Relaxed structures: Mg2Cd4S3Se3

In Mg2Cd4S3Se3, every Cd atom was replaced by Zn or Hg. Each began in the structure of Mg2Cd4S3Se3, and the atoms and the lattice relaxed within its symmetry.

Mg2Cd4S3Se3 (P2/m), relaxed in PBEsol:
{"group": "P2/m", "cell": {"a": 6.686, "b": 3.863, "c": 9.456, "beta": 90.04}, "sites": [["Cd", "1a", 0, 0, 0], ["Cd", "1e", 0.5, 0.5, 0], ["Cd", "2m", 0.3324, 0, 0.3329], ["Mg", "2n", 0.1672, 0.5, 0.6629], ["S", "1h", 0.5, 0.5, 0.5], ["S", "2n", 0.1584, 0.5, 0.1699], ["Se", "1c", 0, 0, 0.5], ["Se", "2m", 0.331, 0, 0.829]]}

Mg2Zn4S3Se3 (P2/m), unstable to distortion according to a learned potential, relaxed in PBEsol:
{"group": "P2/m", "cell": {"a": 6.372, "b": 3.699, "c": 9.055, "beta": 90.89}, "sites": [["Mg", "2n", 0.1679, 0.5, 0.3285], ["S", "1h", 0.5, 0.5, 0.5], ["S", "2n", 0.1552, 0.5, 0.8437], ["Se", "1c", 0, 0, 0.5], ["Se", "2m", 0.3577, 0, 0.1658], ["Zn", "1a", 0, 0, 0], ["Zn", "1e", 0.5, 0.5, 0], ["Zn", "2m", 0.3361, 0, 0.6614]]}

Mg2Hg4S3Se3 (P2/m), unstable to distortion according to a learned potential, relaxed in PBEsol:
{"group": "P2/m", "cell": {"a": 6.748, "b": 3.911, "c": 9.543, "beta": 90.01}, "sites": [["Hg", "1a", 0, 0, 0], ["Hg", "1e", 0.5, 0.5, 0], ["Hg", "2m", 0.3246, 0, 0.6678], ["Mg", "2n", 0.1761, 0.5, 0.3404], ["S", "1h", 0.5, 0.5, 0.5], ["S", "2n", 0.1272, 0.5, 0.8286], ["Se", "1c", 0, 0, 0.5], ["Se", "2m", 0.3506, 0, 0.1738]]}

Mg2Zn4S3Se3 (P2/m), held on the lattice of Mg2Cd4S3Se3, relaxed in r2SCAN:
{"group": "P2/m", "cell": {"a": 6.745, "b": 3.893, "c": 9.537, "beta": 90.08}, "sites": [["Mg", "2n", 0.1599, 0.5, 0.6793], ["S", "1h", 0.5, 0.5, 0.5], ["S", "2n", 0.1311, 0.5, 0.1498], ["Se", "1c", 0, 0, 0.5], ["Se", "2m", 0.3853, 0, 0.8267], ["Zn", "1a", 0, 0, 0], ["Zn", "1e", 0.5, 0.5, 0], ["Zn", "2m", 0.348, 0, 0.3532]]}

Mg2Zn4S3Se3 (P2/m), held on the lattice of Mg2Cd4S3Se3, relaxed in PBEsol:
{"group": "P2/m", "cell": {"a": 6.685, "b": 3.864, "c": 9.455, "beta": 90.03}, "sites": [["Mg", "2n", 0.1616, 0.5, 0.6797], ["S", "1h", 0.5, 0.5, 0.5], ["S", "2n", 0.1351, 0.5, 0.148], ["Se", "1c", 0, 0, 0.5], ["Se", "2m", 0.3854, 0, 0.8276], ["Zn", "1a", 0, 0, 0], ["Zn", "1e", 0.5, 0.5, 0], ["Zn", "2m", 0.3459, 0, 0.3532]]}
